Relaxed structures: AlP

The crystal structure of AlP was changed from wurtzite to WC type or rocksalt. The composition was held, and the atoms and the lattice relaxed within each structure's symmetry.

AlP (P-6m2), unstable to distortion according to a learned potential, relaxed in PBE (GPAW):
{"group": "P-6m2", "cell": {"a": 3.574, "c": 3.056}, "sites": [["Al", "1a", 0, 0, 0], ["P", "1d", "1/3", "2/3", 0.5]]}
